Relaxed structures: SiS2

The outermost plane of S on both faces of a (110) film of SiS2 was replaced by O, Se or Te. The film has 21 atoms in its cell. They relaxed, at the in-plane lattice that an earlier step gave it.

A (110) film of SiS2, about 14 Å thick, relaxed in PBE (VASP):
21
Lattice="5.912 0.0065 0 -0.5174 5.8893 0 0 0 25.2499" pbc="T T F"
S 0.363 4.615 5.708
S 3.618 2.381 6.796
Si 5.556 3.292 6.939
S 0.619 2.261 8.525
Si 2.66 2.952 8.632
S 3.089 5.06 8.751
S 3.4 2.116 10.48
Si 2.954 0.018 10.623
S 0.384 5.27 10.776
S 3.338 5.267 12.47
Si 5.906 0.012 12.625
S 0.444 2.104 12.78
S 0.18 5.046 14.474
Si 5.639 2.951 14.626
S 3.588 2.322 14.77
S 0.628 2.371 16.499
Si 2.69 2.985 16.618
S 3.198 5.079 16.725
Si 2.608 0.07 18.311
S 3.343 2.081 18.454
S 0.83 5.125 19.542

A (110) film of SiS2, about 14 Å thick, with O for the outermost S, relaxed in PBE (VASP):
21
Lattice="5.912 0.0065 0 -0.5174 5.8893 0 0 0 26.8511" pbc="T T F"
O 0.178 4.615 7.163
S 3.656 2.422 7.58
Si 5.542 3.383 7.883
S 0.668 2.166 9.275
Si 2.671 2.939 9.422
S 3.083 5.048 9.546
S 3.43 2.103 11.265
Si 2.968 0.009 11.424
S 0.397 5.261 11.578
S 3.35 5.255 13.27
Si -0.512 5.884 13.426
S 0.457 2.093 13.581
S 0.19 5.034 15.274
Si 5.649 2.939 15.427
S 3.604 2.293 15.586
S 0.639 2.377 17.305
Si 2.704 2.975 17.429
S 3.297 5.039 17.576
Si 2.516 0.076 18.968
S 3.306 2.039 19.271
O 0.813 5.31 19.689

A (110) film of SiS2, about 14 Å thick, with Se for the outermost S, relaxed in PBE (VASP):
21
Lattice="5.912 0.0065 0 -0.5174 5.8893 0 0 0 26.8511" pbc="T T F"
Se 0.401 4.683 6.364
S 3.623 2.372 7.604
Si 5.56 3.291 7.721
S 0.621 2.276 9.323
Si 2.665 2.954 9.436
S 3.097 5.062 9.554
S 3.399 2.117 11.285
Si 2.957 0.018 11.425
S 0.386 5.269 11.576
S 3.34 5.266 13.271
Si 5.908 0.01 13.426
S 0.446 2.102 13.58
S 0.18 5.044 15.275
Si 5.639 2.949 15.426
S 3.587 2.322 15.566
S 0.627 2.362 17.298
Si 2.688 2.979 17.415
S 3.183 5.076 17.528
Si 2.609 0.066 19.13
S 3.353 2.077 19.248
Se 0.766 5.082 20.487

A (110) film of SiS2, about 14 Å thick, with Te for the outermost S, relaxed in PBE (VASP):
21
Lattice="5.912 0.0065 0 -0.5174 5.8893 0 0 0 26.8511" pbc="T T F"
Te 0.444 4.766 6.12
S 3.623 2.35 7.613
Si 5.563 3.274 7.688
S 0.618 2.295 9.32
Si 2.669 2.953 9.44
S 3.104 5.061 9.554
S 3.395 2.117 11.291
Si 2.957 0.016 11.424
S 0.387 5.269 11.575
S 3.341 5.264 13.271
Si 5.909 0.009 13.426
S 0.447 2.101 13.58
S 0.181 5.044 15.276
Si 5.64 2.949 15.427
S 3.587 2.327 15.56
S 0.628 2.356 17.297
Si 2.69 2.976 17.411
S 3.164 5.077 17.531
Si 2.626 0.064 19.163
S 3.375 2.079 19.238
Te 0.687 5.031 20.731
